Relaxed structures: La2O

In La2O, one O atom in 8 was replaced by C, N or P. All runs used one cell of 24 atoms, in which the atoms and the lattice relaxed.

La2O (P4/mmm), relaxed in r2SCAN:
{"group": "P4/mmm", "cell": {"a": 3.682, "c": 5.108}, "sites": [["La", "1a", 0, 0, 0], ["La", "1d", 0.5, 0.5, 0.5], ["O", "1b", 0, 0, 0.5]]}

La2O (P4/mmm), relaxed in HSE06:
{"group": "P4/mmm", "cell": {"a": 3.717, "c": 5.022}, "sites": [["La", "1a", 0, 0, 0], ["La", "1d", 0.5, 0.5, 0.5], ["O", "1b", 0, 0, 0.5]]}

C substituting for O in La2O (P4/mmm), 1 in 8, relaxed in r2SCAN:
{"group": "I4/mmm", "cell": {"a": 10.54, "c": 10.18}, "sites": [["C", "2b", 0, 0, 0.5], ["La", "4d", 0, 0.5, 0.25], ["La", "4e", 0, 0, 0.2472], ["La", "8f", 0.25, 0.25, 0.25], ["La", "8i", 0, 0.2495, 0], ["La", "8j", 0, 0.2508, 0.5], ["O", "2a", 0, 0, 0], ["O", "4c", 0, 0.5, 0], ["O", "8h", 0.25, 0.25, 0.5]]}

C substituting for O in La2O (P4/mmm), 1 in 8, relaxed in PBEsol:
{"group": "I4/mmm", "cell": {"a": 10.345, "c": 10.071}, "sites": [["C", "2b", 0, 0, 0.5], ["La", "4d", 0, 0.5, 0.25], ["La", "4e", 0, 0, 0.2481], ["La", "8f", 0.25, 0.25, 0.25], ["La", "8i", 0, 0.2497, 0], ["La", "8j", 0, 0.2514, 0.5], ["O", "2a", 0, 0, 0], ["O", "4c", 0, 0.5, 0], ["O", "8h", 0.2495, 0.2495, 0]]}

C substituting for O in La2O (P4/mmm), 1 in 8, relaxed in HSE06:
{"group": "I4/mmm", "cell": {"a": 10.58, "c": 10.114}, "sites": [["C", "2b", 0, 0, 0.5], ["La", "4d", 0, 0.5, 0.25], ["La", "4e", 0, 0, 0.2467], ["La", "8f", 0.25, 0.25, 0.25], ["La", "8i", 0, 0.2491, 0], ["La", "8j", 0, 0.2495, 0.5], ["O", "2a", 0, 0, 0], ["O", "4c", 0, 0.5, 0], ["O", "8h", 0.2499, 0.2499, 0]]}

N substituting for O in La2O (P4/mmm), 1 in 8, relaxed in r2SCAN:
{"group": "I4/mmm", "cell": {"a": 10.505, "c": 10.118}, "sites": [["La", "4d", 0, 0.5, 0.25], ["La", "4e", 0, 0, 0.2533], ["La", "8f", 0.25, 0.25, 0.25], ["La", "8i", 0, 0.2497, 0], ["La", "8j", 0, 0.2483, 0.5], ["N", "2b", 0, 0, 0.5], ["O", "2a", 0, 0, 0], ["O", "4c", 0, 0.5, 0], ["O", "8h", 0.2499, 0.2499, 0]]}

N substituting for O in La2O (P4/mmm), 1 in 8, relaxed in PBEsol:
{"group": "I4/mmm", "cell": {"a": 10.294, "c": 10.042}, "sites": [["La", "4d", 0, 0.5, 0.25], ["La", "4e", 0, 0, 0.2533], ["La", "8f", 0.25, 0.25, 0.25], ["La", "8i", 0, 0.2497, 0], ["La", "8j", 0, 0.2486, 0.5], ["N", "2b", 0, 0, 0.5], ["O", "2a", 0, 0, 0], ["O", "4c", 0, 0.5, 0], ["O", "8h", 0.2498, 0.2498, 0]]}

N substituting for O in La2O (P4/mmm), 1 in 8, relaxed in HSE06:
{"group": "I4/mmm", "cell": {"a": 10.553, "c": 10.037}, "sites": [["La", "4d", 0, 0.5, 0.25], ["La", "4e", 0, 0, 0.2536], ["La", "8f", 0.25, 0.25, 0.25], ["La", "8i", 0, 0.2496, 0], ["La", "8j", 0, 0.2474, 0.5], ["N", "2b", 0, 0, 0.5], ["O", "2a", 0, 0, 0], ["O", "4c", 0, 0.5, 0], ["O", "8h", 0.2497, 0.2497, 0]]}

P substituting for O in La2O (P4/mmm), 1 in 8, relaxed in r2SCAN:
{"group": "I4/mmm", "cell": {"a": 10.657, "c": 10.364}, "sites": [["La", "4d", 0, 0.5, 0.25], ["La", "4e", 0, 0, 0.2285], ["La", "8f", 0.25, 0.25, 0.25], ["La", "8i", 0, 0.2489, 0], ["La", "8j", 0, 0.2689, 0.5], ["O", "2a", 0, 0, 0], ["O", "4c", 0, 0.5, 0], ["O", "8h", 0.2486, 0.2486, 0.5], ["P", "2b", 0, 0, 0.5]]}

P substituting for O in La2O (P4/mmm), 1 in 8, relaxed in PBEsol:
{"group": "I4/mmm", "cell": {"a": 10.465, "c": 10.234}, "sites": [["La", "4d", 0, 0.5, 0.25], ["La", "4e", 0, 0, 0.2302], ["La", "8f", 0.25, 0.25, 0.25], ["La", "8i", 0, 0.2493, 0], ["La", "8j", 0, 0.2675, 0.5], ["O", "2a", 0, 0, 0], ["O", "4c", 0, 0.5, 0], ["O", "8h", 0.2499, 0.2499, 0], ["P", "2b", 0, 0, 0.5]]}

P substituting for O in La2O (P4/mmm), 1 in 8, relaxed in HSE06:
{"group": "I4/mmm", "cell": {"a": 10.686, "c": 10.303}, "sites": [["La", "4d", 0, 0.5, 0.25], ["La", "4e", 0, 0, 0.2282], ["La", "8f", 0.25, 0.25, 0.25], ["La", "8i", 0, 0.249, 0], ["La", "8j", 0, 0.2686, 0.5], ["O", "2a", 0, 0, 0], ["O", "4c", 0, 0.5, 0], ["O", "8h", 0.2485, 0.2485, 0.5], ["P", "2b", 0, 0, 0.5]]}
